Relaxed structures: BaPtZn

The amount of Al in BaPtZn was varied, by putting it in place of one Zn atom in cells of 48 and 12 atoms. In each cell the atoms and the lattice relaxed.

BaPtZn (P63/mmc), relaxed in r2SCAN+SOC:
{"group": "P6_3/mmc", "cell": {"a": 4.423, "c": 18.423}, "sites": [["Ba", "2a", 0, 0, 0], ["Ba", "2b", 0, 0, 0.25], ["Pt", "4f", "1/3", "2/3", 0.1236], ["Zn", "4f", "1/3", "2/3", 0.6256]]}

BaPtZn (P63/mmc), relaxed in HSE06:
{"group": "P6_3/mmc", "cell": {"a": 4.473, "c": 18.334}, "sites": [["Ba", "2a", 0, 0, 0], ["Ba", "2b", 0, 0, 0.25], ["Pt", "4f", "1/3", "2/3", 0.1235], ["Zn", "4f", "1/3", "2/3", 0.6254]]}

Al substituting for Zn in BaPtZn (P63/mmc), 6.25% Al, relaxed in r2SCAN:
{"group": "P3m1", "cell": {"a": 8.841, "c": 18.559}, "sites": [["Al", "1a", 0, 0, 0.625], ["Ba", "1b", "1/3", "2/3", 0.0009], ["Ba", "1b", "1/3", "2/3", 0.2493], ["Ba", "1b", "1/3", "2/3", 0.4976], ["Ba", "1b", "1/3", "2/3", 0.7525], ["Ba", "3d", 0.3327, 0.1663, 0.2492], ["Ba", "3d", 0.3329, 0.1665, 0.0009], ["Ba", "3d", 0.3364, 0.1682, 0.7517], ["Ba", "3d", 0.3369, 0.1685, 0.4981], ["Pt", "1a", 0, 0, 0.1237], ["Pt", "1a", 0, 0, 0.376], ["Pt", "1c", "2/3", "1/3", 0.6238], ["Pt", "1c", "2/3", "1/3", 0.878], ["Pt", "3d", 0, 0.5, 0.1237], ["Pt", "3d", 0.0003, 0.5001, 0.3754], ["Pt", "3d", 0.1614, 0.3227, 0.6236], ["Pt", "3d", 0.1667, 0.3335, 0.8773], ["Zn", "1a", 0, 0, 0.8751], ["Zn", "1c", "2/3", "1/3", 0.1256], ["Zn", "1c", "2/3", "1/3", 0.372], ["Zn", "3d", 0.0002, 0.5001, 0.8761], ["Zn", "3d", 0.0022, 0.5011, 0.6255], ["Zn", "3d", 0.1664, 0.3328, 0.3732], ["Zn", "3d", 0.1667, 0.3334, 0.1256]]}

Al substituting for Zn in BaPtZn (P63/mmc), 6.25% Al, relaxed in PBEsol:
{"group": "P3m1", "cell": {"a": 8.776, "c": 18.126}, "sites": [["Al", "1a", 0, 0, 0.6248], ["Ba", "1b", "1/3", "2/3", 0.0008], ["Ba", "1b", "1/3", "2/3", 0.2495], ["Ba", "1b", "1/3", "2/3", 0.4977], ["Ba", "1b", "1/3", "2/3", 0.7526], ["Ba", "3d", 0.3326, 0.1663, 0.2492], ["Ba", "3d", 0.3328, 0.1664, 0.0008], ["Ba", "3d", 0.3368, 0.1684, 0.7517], ["Ba", "3d", 0.3373, 0.1687, 0.4981], ["Pt", "1a", 0, 0, 0.1236], ["Pt", "1a", 0, 0, 0.3767], ["Pt", "1c", "2/3", "1/3", 0.6238], ["Pt", "1c", "2/3", "1/3", 0.878], ["Pt", "3d", 0.0003, 0.5001, 0.3754], ["Pt", "3d", 0.1619, 0.3238, 0.6235], ["Pt", "3d", 0.1667, 0.3334, 0.8772], ["Pt", "3d", 0.5, 0, 0.1236], ["Zn", "1a", 0, 0, 0.8747], ["Zn", "1c", "2/3", "1/3", 0.1255], ["Zn", "1c", "2/3", "1/3", 0.3719], ["Zn", "3d", 0.0002, 0.5001, 0.8763], ["Zn", "3d", 0.0019, 0.5009, 0.6255], ["Zn", "3d", 0.1664, 0.3328, 0.3735], ["Zn", "3d", 0.1667, 0.3335, 0.1255]]}

Al substituting for Zn in BaPtZn (P63/mmc), 6.25% Al, relaxed in r2SCAN+SOC:
{"group": "P3m1", "cell": {"a": 8.824, "c": 18.577}, "sites": [["Al", "1a", 0, 0, 0.6249], ["Ba", "1b", "1/3", "2/3", 0.0008], ["Ba", "1b", "1/3", "2/3", 0.2493], ["Ba", "1b", "1/3", "2/3", 0.4978], ["Ba", "1b", "1/3", "2/3", 0.7525], ["Ba", "3d", 0.3327, 0.1663, 0.2492], ["Ba", "3d", 0.333, 0.1665, 0.0008], ["Ba", "3d", 0.3366, 0.1683, 0.7517], ["Ba", "3d", 0.3371, 0.1685, 0.4981], ["Pt", "1a", 0, 0, 0.1237], ["Pt", "1a", 0, 0, 0.376], ["Pt", "1c", "2/3", "1/3", 0.6237], ["Pt", "1c", "2/3", "1/3", 0.878], ["Pt", "3d", 0, 0.5, 0.1237], ["Pt", "3d", 0.0003, 0.5001, 0.3753], ["Pt", "3d", 0.1616, 0.3231, 0.6236], ["Pt", "3d", 0.1667, 0.3335, 0.8772], ["Zn", "1a", 0, 0, 0.8751], ["Zn", "1c", "2/3", "1/3", 0.1255], ["Zn", "1c", "2/3", "1/3", 0.3721], ["Zn", "3d", 0.0001, 0.5001, 0.8762], ["Zn", "3d", 0.002, 0.501, 0.6254], ["Zn", "3d", 0.1664, 0.3328, 0.3734], ["Zn", "3d", 0.1667, 0.3334, 0.1255]]}

Al substituting for Zn in BaPtZn (P63/mmc), 6.25% Al, relaxed in HSE06:
{"group": "P3m1", "cell": {"a": 8.915, "c": 18.531}, "sites": [["Al", "1a", 0, 0, 0.6247], ["Ba", "1b", "1/3", "2/3", 0.0008], ["Ba", "1b", "1/3", "2/3", 0.2494], ["Ba", "1b", "1/3", "2/3", 0.4969], ["Ba", "1b", "1/3", "2/3", 0.7532], ["Ba", "3d", 0.3327, 0.1664, 0.2492], ["Ba", "3d", 0.333, 0.1665, 0.0009], ["Ba", "3d", 0.3355, 0.1677, 0.7513], ["Ba", "3d", 0.3361, 0.168, 0.4984], ["Pt", "1a", 0, 0, 0.1236], ["Pt", "1a", 0, 0, 0.3761], ["Pt", "1c", "2/3", "1/3", 0.6237], ["Pt", "1c", "2/3", "1/3", 0.878], ["Pt", "3d", 0, 0.5, 0.1236], ["Pt", "3d", 0.0004, 0.5002, 0.3755], ["Pt", "3d", 0.1599, 0.3199, 0.6235], ["Pt", "3d", 0.1668, 0.3337, 0.8774], ["Zn", "1a", 0, 0, 0.8753], ["Zn", "1c", "2/3", "1/3", 0.1254], ["Zn", "1c", "2/3", "1/3", 0.3725], ["Zn", "3d", 0.0029, 0.5015, 0.6253], ["Zn", "3d", 0.1663, 0.3327, 0.3734], ["Zn", "3d", 0.1667, 0.3334, 0.1254], ["Zn", "3d", 0.5001, 0.0001, 0.8762]]}

Al substituting for Zn in BaPtZn (P63/mmc), 25% Al, relaxed in r2SCAN:
12
Lattice="4.412 0 0 -2.206 3.8209 0 0 0 18.77" pbc="T T T"
Ba 0 0 0.051
Pt 0 2.547 2.323
Zn 2.206 1.274 2.355
Ba 0 0 4.64
Zn 2.206 1.274 6.927
Pt 0 2.547 6.982
Ba 0 0 9.244
Pt 2.206 1.274 11.704
Al 0 2.547 11.737
Ba 0 0 14.224
Pt 2.206 1.274 16.531
Zn 0 2.547 16.516

Al substituting for Zn in BaPtZn (P63/mmc), 25% Al, relaxed in PBEsol:
12
Lattice="4.3813 0 0 -2.1907 3.7943 0 0 0 18.3018" pbc="T T T"
Ba 0 0 0.046
Zn 2.191 1.265 2.295
Pt 0 2.53 2.262
Ba 0 0 4.528
Zn 2.191 1.265 6.762
Pt 0 2.53 6.826
Ba 0 0 9.019
Pt 2.191 1.265 11.407
Al 0 2.53 11.444
Ba 0 0 13.866
Pt 2.191 1.265 16.107
Zn 0 2.53 16.097

Al substituting for Zn in BaPtZn (P63/mmc), 25% Al, relaxed in r2SCAN+SOC:
12
Lattice="4.4013 0 0 -2.2007 3.8116 0 0 0 18.8031" pbc="T T T"
Ba 0 0 0.045
Pt 0 2.541 2.328
Zn 2.201 1.271 2.358
Ba 0 0 4.651
Zn 2.201 1.271 6.945
Pt 0 2.541 7
Ba 0 0 9.269
Pt 2.201 1.271 11.727
Al 0 2.541 11.757
Ba 0 0 14.242
Zn 0 2.541 16.54
Pt 2.201 1.271 16.555

Al substituting for Zn in BaPtZn (P63/mmc), 25% Al, relaxed in HSE06:
12
Lattice="4.444 0 0 -2.222 3.8486 0 0 0 18.7095" pbc="T T T"
Ba 0 0 0.047
Zn 2.222 1.283 2.343
Pt 0 2.566 2.313
Ba 0 0 4.628
Zn 2.222 1.283 6.921
Pt 0 2.566 6.973
Ba 0 0 9.232
Pt 2.222 1.283 11.667
Al 0 2.566 11.697
Ba 0 0 14.161
Pt 2.222 1.283 16.467
Zn 0 2.566 16.454
